Relaxed structures: Pb3Zr2TiO9

One point defect at a time was put into Pb3Zr2TiO9: Pb vacancy (site 1 of 3); Ti-on-Pb antisite (site 2 of 3); Li interstitial. The perfect cell has 30 atoms. Its lattice was held, and the atoms relaxed.

Pb3Zr2TiO9 (P3m1), relaxed in r2SCAN:
{"group": "P3m1", "cell": {"a": 5.788, "c": 7.202}, "sites": [["O", "3d", 0.0005, 0.5003, 0.9195], ["O", "3d", 0.1593, 0.3186, 0.2609], ["O", "3d", 0.3549, 0.1775, 0.6022], ["Pb", "1a", 0, 0, 0.0018], ["Pb", "1b", "1/3", "2/3", 0.6674], ["Pb", "1c", "2/3", "1/3", 0.3476], ["Ti", "1c", "2/3", "1/3", 0.7963], ["Zr", "1a", 0, 0, 0.4668], ["Zr", "1b", "1/3", "2/3", 0.122]]}

A neutral Pb vacancy (site 1 of 3) in Pb3Zr2TiO9 (P3m1), 30-atom cell, spin-polarized, relaxed in r2SCAN:
29
Lattice="5.7875 0 0 -2.8938 5.0121 0 0 0 14.4037" pbc="T T T"
O -1.441 2.509 0.593
O 1.441 2.509 0.593
O 0 5.006 0.593
Ti 2.894 1.671 1.422
Pb 0 3.341 2.354
O 1.554 0.897 2.896
O 4.233 0.897 2.896
O 2.894 3.218 2.896
Zr 0 0 3.824
Pb 2.894 1.671 4.68
O 0 1.595 5.335
O -1.513 4.215 5.335
O 1.513 4.215 5.335
Zr 0 3.341 6.342
Pb 0 0 7.198
O -1.445 2.507 7.79
O 1.445 2.507 7.79
O 0 5.01 7.79
Ti 2.894 1.671 8.687
Pb 0 3.341 9.663
O 1.545 0.892 10.069
O 4.243 0.892 10.069
O 2.894 3.228 10.069
Zr 0 0 11.174
Pb 2.894 1.671 11.93
O 0 1.697 12.384
O -1.424 4.164 12.384
O 1.424 4.164 12.384
Zr 0 3.341 13.578

A neutral Pb vacancy (site 1 of 3) in Pb3Zr2TiO9 (P3m1), 30-atom cell, spin-polarized, relaxed in PBEsol:
29
Lattice="5.7571 0 0 -2.8785 4.9858 0 0 0 14.3274" pbc="T T T"
O -1.431 2.498 0.588
O 1.431 2.498 0.588
O 0 4.976 0.588
Ti 2.879 1.662 1.419
Pb 0 3.324 2.344
O 1.548 0.894 2.88
O 4.209 0.894 2.88
O 2.879 3.198 2.88
Zr 0 0 3.809
Pb 2.879 1.662 4.678
O 0 1.584 5.304
O -1.507 4.194 5.304
O 1.507 4.194 5.304
Zr 0 3.324 6.324
Pb 0 0 7.184
O -1.435 2.495 7.74
O 1.435 2.495 7.74
O 0 4.981 7.74
Ti 2.879 1.662 8.647
Pb 0 3.324 9.657
O 1.535 0.886 9.997
O 4.222 0.886 9.997
O 2.879 3.213 9.997
Zr 0 0 11.118
Pb 2.879 1.662 11.881
O 0 1.69 12.305
O -1.415 4.141 12.305
O 1.415 4.141 12.305
Zr 0 3.324 13.5

A neutral Ti-on-Pb antisite (site 2 of 3) in Pb3Zr2TiO9 (P3m1), 30-atom cell, spin-polarized, relaxed in r2SCAN:
30
Lattice="5.7875 0 0 -2.8938 5.0121 0 0 0 14.4037" pbc="T T T"
Pb 0 0 0.01
O -1.385 2.542 0.656
O 1.385 2.542 0.656
O 0 4.941 0.656
Ti 2.894 1.671 1.598
Ti 0 3.341 1.834
O 1.536 0.887 2.883
O 4.252 0.887 2.883
O 2.894 3.239 2.883
Zr 0 0 3.85
Pb 2.894 1.671 4.729
O 0 1.588 5.349
O -1.519 4.218 5.349
O 1.519 4.218 5.349
Zr 0 3.341 6.309
Pb 0 0 7.193
O -1.445 2.507 7.792
O 1.445 2.507 7.792
O 0 5.009 7.792
Ti 2.894 1.671 8.666
Pb 0 3.341 9.58
O 1.543 0.891 10.08
O 4.244 0.891 10.08
O 2.894 3.23 10.08
Zr 0 0 11.039
Pb 2.894 1.671 11.886
O 0 1.584 12.535
O -1.522 4.22 12.535
O 1.522 4.22 12.535
Zr 0 3.341 13.48

A neutral Ti-on-Pb antisite (site 2 of 3) in Pb3Zr2TiO9 (P3m1), 30-atom cell, spin-polarized, relaxed in PBEsol:
30
Lattice="5.7571 0 0 -2.8785 4.9858 0 0 0 14.3274" pbc="T T T"
Pb 0 0 0.022
O -1.377 2.529 0.65
O 1.377 2.529 0.65
O 0 4.914 0.65
Ti 2.879 1.662 1.623
Ti 0 3.324 1.797
O 1.527 0.882 2.86
O 4.23 0.882 2.86
O 2.879 3.223 2.86
Zr 0 0 3.838
Pb 2.879 1.662 4.742
O 0 1.578 5.316
O -1.512 4.197 5.316
O 1.512 4.197 5.316
Zr 0 3.324 6.285
Pb 0 0 7.181
O -1.435 2.495 7.742
O 1.435 2.495 7.742
O 0 4.981 7.742
Ti 2.879 1.662 8.623
Pb 0 3.324 9.549
O 1.536 0.887 10.014
O 4.221 0.887 10.014
O 2.879 3.212 10.014
Zr 0 0 10.978
Pb 2.879 1.662 11.843
O 0 1.574 12.457
O -1.516 4.199 12.457
O 1.516 4.199 12.457
Zr 0 3.324 13.413

A neutral Li interstitial in Pb3Zr2TiO9 (P3m1), 30-atom cell, spin-polarized, relaxed in r2SCAN:
31
Lattice="5.7875 0 0 -2.8938 5.0121 0 0 0 14.4037" pbc="T T T"
Pb 0 0.297 0.257
O 1.387 2.35 0.502
O 4.401 2.35 0.502
O 0 4.946 0.478
Ti 2.894 1.698 1.449
Pb 0 3.511 2.428
O 1.556 0.734 2.793
O 4.231 0.734 2.793
O 2.894 3.199 2.781
Zr 2.894 5.011 3.953
Pb 2.894 1.602 4.507
O -1.546 4.063 5.238
O 1.546 4.063 5.238
O 0 1.582 5.294
Zr 0 3.447 6.33
Li 2.894 3.199 6.555
Pb 0 0.604 7.626
O 1.446 2.467 7.663
O 4.342 2.467 7.663
O 0 5.001 7.736
Ti 2.894 1.713 8.822
Pb 0 3.686 9.689
O 1.495 0.758 9.96
O 4.293 0.758 9.96
O 2.894 3.177 10.079
Zr 0 0.046 11.126
Pb 2.894 1.963 12.12
O -1.524 3.971 12.384
O 1.524 3.971 12.384
O 0 1.483 12.585
Zr 0 3.382 13.533

A neutral Li interstitial in Pb3Zr2TiO9 (P3m1), 30-atom cell, spin-polarized, relaxed in PBEsol:
31
Lattice="5.7571 0 0 -2.8785 4.9858 0 0 0 14.3274" pbc="T T T"
Pb 0 0.264 0.244
O 1.396 2.361 0.489
O 4.361 2.361 0.489
O 0 4.945 0.473
Ti 2.879 1.689 1.441
Pb 0 3.477 2.442
O 1.545 0.722 2.763
O 4.212 0.722 2.763
O 2.879 3.163 2.766
Zr 2.879 4.968 3.926
Pb 2.879 1.555 4.508
O -1.534 4.021 5.205
O 1.534 4.021 5.205
O 0 1.555 5.275
Zr 0 3.408 6.311
Li 2.879 3.182 6.502
Pb 0 0.566 7.619
O 1.455 2.458 7.644
O 4.302 2.458 7.644
O 0 4.981 7.686
Ti 2.879 1.703 8.774
Pb 0 3.637 9.661
O 1.494 0.794 9.897
O 4.263 0.794 9.897
O 2.879 3.192 9.996
Zr 0 0.049 11.067
Pb 2.879 1.938 12.061
O -1.511 3.984 12.313
O 1.511 3.984 12.313
O 0 1.502 12.5
Zr 0 3.369 13.473
